Crystal record: Na2Mg2SbBi (P4mm)

The starting structure is a calculated one from the Open Quantum Materials Database.

r2SCAN: meta-GGA DFT (VASP), gave the structure
PBEsol: plane-wave DFT (VASP), relaxed for itself

Computing times, on virtual CPUs of a shared AMD EPYC server
Method | k-points | One run
r2SCAN (VASP) | 6×6×4 | 2.6 min on 1 CPU
PBEsol (VASP) | 6×6×4 | 52 s on 1 CPU
r2SCAN+rVV10 (VASP) | 6×6×4 | 4.2 min on 1 CPU
RS-DDH (VASP) | 3×3×2 | 2.8 min on 1 CPU
HSE06 (VASP) | 3×3×2 | 4 min on 2 CPUs
One run is the wall time to compute the 6-atom cell from scratch, at fixed geometry with those k-points, plus any analysis of its bands, orbitals and charges, which differs between methods. One run of RS-DDH (VASP) leaves out the run for its permittivity. Semilocal runs correct the energies, forces and stresses of HSE06 (VASP) for a coarse k-mesh, and a single run's time leaves them out.

Spin-orbit coupling is left out of the properties listed below, though the crystal holds Bi and Sb. For the thermal conductivity, force constants were fitted to randomly displaced supercells, with k-meshes of their own, for the phonons' Boltzmann equation with three-phonon, four-phonon and isotope scattering. The crystal is perfect, ordered and at its 0 K volume, and conduction and scattering by electrons are left out. With r2SCAN or PBEsol, half of about 90 measured crystals came within a fifth and nine in ten within a factor of 2, not counting the softest and most anharmonic, for which no value is given. Heat that tunnels between modes is added, by Wigner's formula. Where no program gave Born charges under r2SCAN, PBEsol's were used, which in eleven tests changed a value by up to 4%. Where vibrations are sensitive to thermal motion, as here, PBEsol has typically come out a sixth too low. A random alloy can conduct several times less than an ordered one, and tens of times less if its masses differ widely. A learned potential lacks long-range dipole forces, and is typically 10 to 25% from DFT.

Method | Band gap (eV) | Formation energy (eV/atom) | Volume per atom (Å³) | Mean lattice thermal conductivity at 300 K (W/(m K))
r2SCAN | 1.21 | −0.593 | 28.05 | 2.03
PBEsol | 0.59 | −0.459 | 27.75 | n/a

In r2SCAN the gap is nearly direct; the valence edge is mainly Bi p and Sb p; the conduction edge is mainly Bi s and Na s. The machine-learned potential PET-OMat-S disagrees on the mean lattice thermal conductivity at 300 K, giving 1.23 W/(m K).

At 0 K, PBEsol finds no imaginary vibration at the zone centre.

The crystal is tetragonal (P4mm). Its primitive cell in POSCAR format:
Na2Mg2SbBi
1.0
4.6736 0 0
0 4.6736 0
0 0 7.7055
Na Mg Sb Bi
2 2 1 1
Direct
0 0 0.007
0.5 0.5 0.2937
0.5 0 0.6569
0 0.5 0.6569
0.5 0.5 0.8805
0 0 0.4239